Relaxed structures: C6H6N2O5

Hydrostatic pressure was applied to C6H6N2O5. The atoms and the lattice relaxed at each pressure.

C6H6N2O5 (P21/c), relaxed in HSE06+D3 (VASP):
{"group": "P2_1/c", "cell": {"a": 6.602, "b": 8.185, "c": 15.505, "beta": 114.53}, "sites": [["C", "4e", 0.224, 0.5987, 0.9966], ["C", "4e", 0.2247, 0.6328, 0.5702], ["C", "4e", 0.2291, 0.5056, 0.9237], ["C", "4e", 0.2345, 0.7322, 0.491], ["C", "4e", 0.2527, 0.6604, 0.4135], ["C", "4e", 0.2602, 0.7404, 0.843], ["H", "4e", 0.2139, 0.5415, 0.0575], ["H", "4e", 0.2187, 0.1263, 0.4207], ["H", "4e", 0.2571, 0.5031, 0.7975], ["H", "4e", 0.2607, 0.5297, 0.4064], ["H", "4e", 0.2678, 0.0803, 0.1234], ["H", "4e", 0.2737, 0.714, 0.2801], ["N", "4e", 0.2478, 0.5784, 0.8501], ["N", "4e", 0.2888, 0.2146, 0.7468], ["O", "4e", 0.1844, 0.6957, 0.6324], ["O", "4e", 0.2624, 0.0237, 0.0646], ["O", "4e", 0.2809, 0.1355, 0.2223], ["O", "4e", 0.2844, 0.1838, 0.8242], ["O", "4e", 0.2994, 0.1075, 0.6931]]}

C6H6N2O5 (P21/c), relaxed in rVV10 (our DFT code):
{"group": "P2_1/c", "cell": {"a": 6.47, "b": 8.208, "c": 15.477, "beta": 114.33}, "sites": [["C", "4e", 0.0878, 0.1292, 0.9312], ["C", "4e", 0.2288, 0.0987, 0.5032], ["C", "4e", 0.2536, 0.2315, 0.0099], ["C", "4e", 0.3779, 0.0025, 0.5757], ["C", "4e", 0.4236, 0.7366, 0.8411], ["C", "4e", 0.4289, 0.162, 0.0887], ["H", "4e", 0.0305, 0.5867, 0.3796], ["H", "4e", 0.0957, 0.0432, 0.4415], ["H", "4e", 0.283, 0.7195, 0.2777], ["H", "4e", 0.3376, 0.0035, 0.297], ["H", "4e", 0.3706, 0.6298, 0.078], ["H", "4e", 0.4535, 0.0311, 0.097], ["N", "4e", 0.2057, 0.2081, 0.7482], ["N", "4e", 0.4533, 0.5734, 0.8494], ["O", "4e", 0.0797, 0.6889, 0.6325], ["O", "4e", 0.0906, 0.0959, 0.6955], ["O", "4e", 0.1423, 0.5289, 0.4389], ["O", "4e", 0.1549, 0.1403, 0.2218], ["O", "4e", 0.3709, 0.1822, 0.8264]]}

C6H6N2O5 (P21/c), relaxed in r2SCAN+D3(BJ) (our DFT code):
{"group": "P2_1/c", "cell": {"a": 6.458, "b": 8.189, "c": 15.292, "beta": 113.62}, "sites": [["C", "4e", 0.0822, 0.1312, 0.9282], ["C", "4e", 0.2271, 0.1003, 0.5023], ["C", "4e", 0.248, 0.2304, 0.0078], ["C", "4e", 0.3773, 0.007, 0.5751], ["C", "4e", 0.4199, 0.1583, 0.0855], ["C", "4e", 0.4315, 0.7428, 0.8443], ["H", "4e", 0.0219, 0.58, 0.3738], ["H", "4e", 0.0962, 0.0434, 0.4414], ["H", "4e", 0.2924, 0.7118, 0.2819], ["H", "4e", 0.3406, 0.5051, 0.7995], ["H", "4e", 0.3734, 0.6247, 0.0782], ["H", "4e", 0.4408, 0.0276, 0.0924], ["N", "4e", 0.2028, 0.2186, 0.747], ["N", "4e", 0.4572, 0.5802, 0.8515], ["O", "4e", 0.0807, 0.6937, 0.6344], ["O", "4e", 0.0851, 0.1139, 0.6913], ["O", "4e", 0.1323, 0.5255, 0.434], ["O", "4e", 0.1565, 0.1296, 0.2266], ["O", "4e", 0.3655, 0.1849, 0.8222]]}

C6H6N2O5 (P21/c), relaxed in r2SCAN+rVV10 (our DFT code):
{"group": "P2_1/c", "cell": {"a": 6.391, "b": 8.179, "c": 15.118, "beta": 112.88}, "sites": [["C", "4e", 0.0802, 0.1299, 0.9274], ["C", "4e", 0.2256, 0.1013, 0.5017], ["C", "4e", 0.246, 0.2291, 0.0071], ["C", "4e", 0.3763, 0.0082, 0.5746], ["C", "4e", 0.4177, 0.1565, 0.0849], ["C", "4e", 0.4328, 0.7446, 0.8447], ["H", "4e", 0.0213, 0.5813, 0.3721], ["H", "4e", 0.095, 0.0441, 0.4405], ["H", "4e", 0.2934, 0.7096, 0.2822], ["H", "4e", 0.3406, 0.5067, 0.7999], ["H", "4e", 0.3728, 0.624, 0.0779], ["H", "4e", 0.4379, 0.0255, 0.0917], ["N", "4e", 0.2037, 0.2185, 0.7479], ["N", "4e", 0.4581, 0.5817, 0.8519], ["O", "4e", 0.0831, 0.6923, 0.6353], ["O", "4e", 0.0866, 0.1138, 0.6917], ["O", "4e", 0.1308, 0.5271, 0.433], ["O", "4e", 0.1539, 0.1296, 0.2288], ["O", "4e", 0.369, 0.1845, 0.8224]]}

C6H6N2O5 (P21/c), at 1 GPa, relaxed in HSE06+D3 (VASP):
{"group": "P2_1/c", "cell": {"a": 6.399, "b": 8.047, "c": 15.223, "beta": 113.86}, "sites": [["C", "4e", 0.083, 0.1305, 0.9297], ["C", "4e", 0.2295, 0.0958, 0.5028], ["C", "4e", 0.2511, 0.2325, 0.0087], ["C", "4e", 0.3807, 0.0011, 0.5761], ["C", "4e", 0.4249, 0.1595, 0.0866], ["C", "4e", 0.4256, 0.7399, 0.8427], ["H", "4e", 0.0238, 0.5864, 0.3763], ["H", "4e", 0.0978, 0.0376, 0.4414], ["H", "4e", 0.2858, 0.7136, 0.2796], ["H", "4e", 0.3366, 0.0009, 0.2971], ["H", "4e", 0.3758, 0.6329, 0.0792], ["H", "4e", 0.4463, 0.0267, 0.0938], ["N", "4e", 0.2057, 0.2077, 0.7476], ["N", "4e", 0.4526, 0.5751, 0.8499], ["O", "4e", 0.0841, 0.693, 0.6328], ["O", "4e", 0.0891, 0.0966, 0.695], ["O", "4e", 0.1346, 0.5284, 0.4357], ["O", "4e", 0.1569, 0.1407, 0.2232], ["O", "4e", 0.371, 0.1792, 0.8241]]}

C6H6N2O5 (P21/c), at 1 GPa, relaxed in rVV10 (our DFT code):
{"group": "P2_1/c", "cell": {"a": 6.282, "b": 8.104, "c": 15.123, "beta": 112.86}, "sites": [["C", "4e", 0.0852, 0.1266, 0.9308], ["C", "4e", 0.2256, 0.0969, 0.5017], ["C", "4e", 0.2508, 0.2314, 0.0092], ["C", "4e", 0.3749, 0.5012, 0.0743], ["C", "4e", 0.4247, 0.7351, 0.8412], ["C", "4e", 0.4268, 0.1617, 0.0888], ["H", "4e", 0.0328, 0.592, 0.3787], ["H", "4e", 0.0926, 0.0413, 0.4391], ["H", "4e", 0.2831, 0.7209, 0.2773], ["H", "4e", 0.3379, 0.0078, 0.2977], ["H", "4e", 0.3665, 0.6351, 0.0762], ["H", "4e", 0.4511, 0.0293, 0.0976], ["N", "4e", 0.2068, 0.2035, 0.7494], ["N", "4e", 0.4551, 0.5699, 0.8502], ["O", "4e", 0.0855, 0.6854, 0.6332], ["O", "4e", 0.0939, 0.0882, 0.6972], ["O", "4e", 0.1434, 0.5331, 0.4387], ["O", "4e", 0.1478, 0.1439, 0.2236], ["O", "4e", 0.3781, 0.1798, 0.8267]]}

C6H6N2O5 (P21/c), at 1 GPa, relaxed in r2SCAN+D3(BJ) (our DFT code):
{"group": "P2_1/c", "cell": {"a": 6.262, "b": 8.075, "c": 14.935, "beta": 112.1}, "sites": [["C", "4e", 0.0783, 0.1277, 0.9276], ["C", "4e", 0.2237, 0.0995, 0.5008], ["C", "4e", 0.2445, 0.2292, 0.007], ["C", "4e", 0.3747, 0.0045, 0.5738], ["C", "4e", 0.4172, 0.1564, 0.0852], ["C", "4e", 0.4325, 0.7431, 0.8445], ["H", "4e", 0.0229, 0.586, 0.3722], ["H", "4e", 0.0929, 0.0422, 0.4391], ["H", "4e", 0.2925, 0.7111, 0.2817], ["H", "4e", 0.3401, 0.5023, 0.8002], ["H", "4e", 0.3704, 0.6291, 0.0767], ["H", "4e", 0.4375, 0.024, 0.0926], ["N", "4e", 0.2043, 0.2138, 0.7488], ["N", "4e", 0.4585, 0.5783, 0.8522], ["O", "4e", 0.088, 0.6896, 0.6351], ["O", "4e", 0.0887, 0.1061, 0.6933], ["O", "4e", 0.1319, 0.5308, 0.4334], ["O", "4e", 0.15, 0.1334, 0.2292], ["O", "4e", 0.3729, 0.1819, 0.8232]]}

C6H6N2O5 (P21/c), at 1 GPa, relaxed in r2SCAN+rVV10 (our DFT code):
{"group": "P2_1/c", "cell": {"a": 6.222, "b": 8.076, "c": 14.789, "beta": 111.56}, "sites": [["C", "4e", 0.077, 0.1266, 0.9273], ["C", "4e", 0.2227, 0.1004, 0.5004], ["C", "4e", 0.2431, 0.2282, 0.0068], ["C", "4e", 0.3741, 0.0054, 0.5735], ["C", "4e", 0.4156, 0.1553, 0.0853], ["C", "4e", 0.4335, 0.7441, 0.8444], ["H", "4e", 0.0234, 0.5868, 0.371], ["H", "4e", 0.092, 0.0431, 0.4384], ["H", "4e", 0.293, 0.71, 0.2814], ["H", "4e", 0.3398, 0.5033, 0.8004], ["H", "4e", 0.3701, 0.6284, 0.0763], ["H", "4e", 0.4354, 0.0228, 0.0928], ["N", "4e", 0.204, 0.2142, 0.7493], ["N", "4e", 0.459, 0.5793, 0.8523], ["O", "4e", 0.0886, 0.1068, 0.6932], ["O", "4e", 0.09, 0.6882, 0.6354], ["O", "4e", 0.1317, 0.5318, 0.4328], ["O", "4e", 0.1471, 0.1331, 0.231], ["O", "4e", 0.3745, 0.182, 0.8232]]}

C6H6N2O5 (P21/c), at 2 GPa, relaxed in HSE06+D3 (VASP):
{"group": "P2_1/c", "cell": {"a": 6.272, "b": 7.963, "c": 14.915, "beta": 112.66}, "sites": [["C", "4e", 0.0814, 0.1284, 0.9296], ["C", "4e", 0.2271, 0.0944, 0.5019], ["C", "4e", 0.2492, 0.2323, 0.0084], ["C", "4e", 0.3784, 0.502, 0.0752], ["C", "4e", 0.4236, 0.1593, 0.0869], ["C", "4e", 0.4265, 0.7385, 0.8426], ["H", "4e", 0.0256, 0.5905, 0.3756], ["H", "4e", 0.0953, 0.0364, 0.4397], ["H", "4e", 0.2862, 0.7151, 0.279], ["H", "4e", 0.3371, 0.0048, 0.2976], ["H", "4e", 0.3726, 0.6374, 0.0778], ["H", "4e", 0.445, 0.0252, 0.0946], ["N", "4e", 0.2061, 0.2044, 0.7487], ["N", "4e", 0.4541, 0.5721, 0.8504], ["O", "4e", 0.0878, 0.6903, 0.6329], ["O", "4e", 0.0913, 0.0908, 0.6965], ["O", "4e", 0.1356, 0.5318, 0.4357], ["O", "4e", 0.1521, 0.1431, 0.2244], ["O", "4e", 0.3748, 0.1776, 0.8248]]}

C6H6N2O5 (P21/c), at 2 GPa, relaxed in rVV10 (our DFT code):
{"group": "P2_1/c", "cell": {"a": 6.161, "b": 8.021, "c": 14.878, "beta": 111.89}, "sites": [["C", "4e", 0.0839, 0.1243, 0.9307], ["C", "4e", 0.2239, 0.0958, 0.5007], ["C", "4e", 0.2491, 0.2311, 0.009], ["C", "4e", 0.3734, 0.5039, 0.0736], ["C", "4e", 0.4251, 0.7341, 0.8408], ["C", "4e", 0.4253, 0.1612, 0.0892], ["H", "4e", 0.0354, 0.5965, 0.3784], ["H", "4e", 0.0912, 0.04, 0.4375], ["H", "4e", 0.283, 0.7218, 0.2765], ["H", "4e", 0.3371, 0.011, 0.298], ["H", "4e", 0.3644, 0.6391, 0.075], ["H", "4e", 0.4491, 0.0276, 0.0987], ["N", "4e", 0.2076, 0.2001, 0.7503], ["N", "4e", 0.4557, 0.5674, 0.8504], ["O", "4e", 0.089, 0.6823, 0.6335], ["O", "4e", 0.0975, 0.0818, 0.6987], ["O", "4e", 0.1419, 0.147, 0.2246], ["O", "4e", 0.145, 0.5367, 0.439], ["O", "4e", 0.3828, 0.1791, 0.8273]]}

C6H6N2O5 (P21/c), at 2 GPa, relaxed in r2SCAN+D3(BJ) (our DFT code):
{"group": "P2_1/c", "cell": {"a": 6.146, "b": 7.985, "c": 14.685, "beta": 111.16}, "sites": [["C", "4e", 0.0774, 0.1251, 0.9279], ["C", "4e", 0.2217, 0.0979, 0.4998], ["C", "4e", 0.2434, 0.229, 0.007], ["C", "4e", 0.3727, 0.0008, 0.5728], ["C", "4e", 0.4172, 0.1566, 0.086], ["C", "4e", 0.432, 0.7408, 0.844], ["H", "4e", 0.026, 0.591, 0.3723], ["H", "4e", 0.0906, 0.041, 0.4374], ["H", "4e", 0.2909, 0.7137, 0.2807], ["H", "4e", 0.3395, 0.0026, 0.3006], ["H", "4e", 0.3672, 0.6342, 0.0751], ["H", "4e", 0.4378, 0.0229, 0.0941], ["N", "4e", 0.2054, 0.2099, 0.7498], ["N", "4e", 0.4591, 0.5743, 0.8525], ["O", "4e", 0.0916, 0.6861, 0.635], ["O", "4e", 0.0926, 0.0987, 0.6951], ["O", "4e", 0.1343, 0.5348, 0.434], ["O", "4e", 0.1444, 0.1369, 0.2299], ["O", "4e", 0.3779, 0.1811, 0.8242]]}

C6H6N2O5 (P21/c), at 2 GPa, relaxed in r2SCAN+rVV10 (our DFT code):
{"group": "P2_1/c", "cell": {"a": 6.116, "b": 7.985, "c": 14.561, "beta": 110.59}, "sites": [["C", "4e", 0.0751, 0.1248, 0.9271], ["C", "4e", 0.2209, 0.0988, 0.4995], ["C", "4e", 0.2414, 0.2281, 0.0063], ["C", "4e", 0.3725, 0.0024, 0.5728], ["C", "4e", 0.4146, 0.1547, 0.0852], ["C", "4e", 0.4337, 0.7435, 0.8446], ["H", "4e", 0.0244, 0.5907, 0.3703], ["H", "4e", 0.0903, 0.0412, 0.437], ["H", "4e", 0.2927, 0.7104, 0.2813], ["H", "4e", 0.3396, 0.5002, 0.8008], ["H", "4e", 0.3678, 0.6329, 0.0755], ["H", "4e", 0.4341, 0.0208, 0.0928], ["N", "4e", 0.2048, 0.211, 0.7501], ["N", "4e", 0.4598, 0.5768, 0.8527], ["O", "4e", 0.0907, 0.1013, 0.6943], ["O", "4e", 0.0941, 0.686, 0.6356], ["O", "4e", 0.1322, 0.5351, 0.4326], ["O", "4e", 0.1434, 0.1354, 0.2321], ["O", "4e", 0.3786, 0.1803, 0.8235]]}

C6H6N2O5 (P21/c), at 4 GPa, relaxed in HSE06+D3 (VASP):
{"group": "P2_1/c", "cell": {"a": 6.093, "b": 7.819, "c": 14.518, "beta": 111.16}, "sites": [["C", "4e", 0.0804, 0.1249, 0.9294], ["C", "4e", 0.2229, 0.091, 0.4998], ["C", "4e", 0.2472, 0.233, 0.0076], ["C", "4e", 0.3737, 0.5087, 0.0734], ["C", "4e", 0.4239, 0.1605, 0.0869], ["C", "4e", 0.4261, 0.734, 0.8426], ["H", "4e", 0.0296, 0.5984, 0.3759], ["H", "4e", 0.0904, 0.0335, 0.4366], ["H", "4e", 0.2842, 0.7202, 0.2782], ["H", "4e", 0.3382, 0.0135, 0.2983], ["H", "4e", 0.3649, 0.6463, 0.0753], ["H", "4e", 0.4459, 0.0244, 0.0956], ["N", "4e", 0.2083, 0.1977, 0.7499], ["N", "4e", 0.4564, 0.565, 0.8514], ["O", "4e", 0.0924, 0.6852, 0.6338], ["O", "4e", 0.0962, 0.0789, 0.6994], ["O", "4e", 0.1392, 0.5377, 0.4365], ["O", "4e", 0.1464, 0.1491, 0.2245], ["O", "4e", 0.3829, 0.1755, 0.8257]]}

C6H6N2O5 (P21/c), at 4 GPa, relaxed in rVV10 (our DFT code):
{"group": "P2_1/c", "cell": {"a": 5.99, "b": 7.863, "c": 14.612, "beta": 110.56}, "sites": [["C", "4e", 0.083, 0.1225, 0.9303], ["C", "4e", 0.2224, 0.0911, 0.4993], ["C", "4e", 0.2476, 0.2326, 0.0081], ["C", "4e", 0.3711, 0.5106, 0.0727], ["C", "4e", 0.4237, 0.1618, 0.0889], ["C", "4e", 0.4264, 0.7316, 0.8409], ["H", "4e", 0.0379, 0.6029, 0.3786], ["H", "4e", 0.0914, 0.0344, 0.4352], ["H", "4e", 0.2844, 0.7233, 0.2761], ["H", "4e", 0.3386, 0.0175, 0.2976], ["H", "4e", 0.3606, 0.6483, 0.074], ["H", "4e", 0.4464, 0.0258, 0.0985], ["N", "4e", 0.2079, 0.1941, 0.7504], ["N", "4e", 0.4578, 0.5617, 0.8506], ["O", "4e", 0.0921, 0.6799, 0.6346], ["O", "4e", 0.0984, 0.0714, 0.7004], ["O", "4e", 0.1379, 0.1514, 0.2237], ["O", "4e", 0.1469, 0.5413, 0.4396], ["O", "4e", 0.3875, 0.1759, 0.8268]]}

C6H6N2O5 (P21/c), at 4 GPa, relaxed in r2SCAN+D3(BJ) (our DFT code):
{"group": "P2_1/c", "cell": {"a": 5.988, "b": 7.87, "c": 14.323, "beta": 110.0}, "sites": [["C", "4e", 0.0771, 0.1209, 0.9282], ["C", "4e", 0.2187, 0.0964, 0.4983], ["C", "4e", 0.2424, 0.2286, 0.0069], ["C", "4e", 0.3695, 0.5037, 0.0715], ["C", "4e", 0.4184, 0.157, 0.0871], ["C", "4e", 0.43, 0.7375, 0.8431], ["H", "4e", 0.0306, 0.599, 0.373], ["H", "4e", 0.0868, 0.0403, 0.4345], ["H", "4e", 0.2869, 0.7179, 0.2789], ["H", "4e", 0.3388, 0.0094, 0.3006], ["H", "4e", 0.3612, 0.6406, 0.0729], ["H", "4e", 0.4398, 0.0218, 0.0963], ["N", "4e", 0.2079, 0.2038, 0.7515], ["N", "4e", 0.4595, 0.569, 0.8528], ["O", "4e", 0.0957, 0.6801, 0.6356], ["O", "4e", 0.0979, 0.0873, 0.6985], ["O", "4e", 0.1385, 0.5407, 0.4353], ["O", "4e", 0.1387, 0.143, 0.2298], ["O", "4e", 0.3859, 0.1804, 0.8261]]}

C6H6N2O5 (P21/c), at 4 GPa, relaxed in r2SCAN+rVV10 (our DFT code):
{"group": "P2_1/c", "cell": {"a": 5.976, "b": 7.855, "c": 14.218, "beta": 109.36}, "sites": [["C", "4e", 0.0743, 0.1216, 0.9271], ["C", "4e", 0.218, 0.0961, 0.498], ["C", "4e", 0.2404, 0.2284, 0.0058], ["C", "4e", 0.3693, 0.5031, 0.0716], ["C", "4e", 0.4157, 0.1552, 0.0854], ["C", "4e", 0.432, 0.7402, 0.8445], ["H", "4e", 0.0273, 0.598, 0.3706], ["H", "4e", 0.087, 0.0389, 0.4344], ["H", "4e", 0.2892, 0.714, 0.2806], ["H", "4e", 0.3396, 0.0069, 0.3009], ["H", "4e", 0.362, 0.6404, 0.0737], ["H", "4e", 0.4359, 0.0194, 0.0937], ["N", "4e", 0.2078, 0.2051, 0.7514], ["N", "4e", 0.4607, 0.5711, 0.8532], ["O", "4e", 0.0956, 0.0902, 0.6975], ["O", "4e", 0.0982, 0.6816, 0.6361], ["O", "4e", 0.1351, 0.5405, 0.4334], ["O", "4e", 0.1398, 0.1407, 0.2319], ["O", "4e", 0.3865, 0.1791, 0.8248]]}
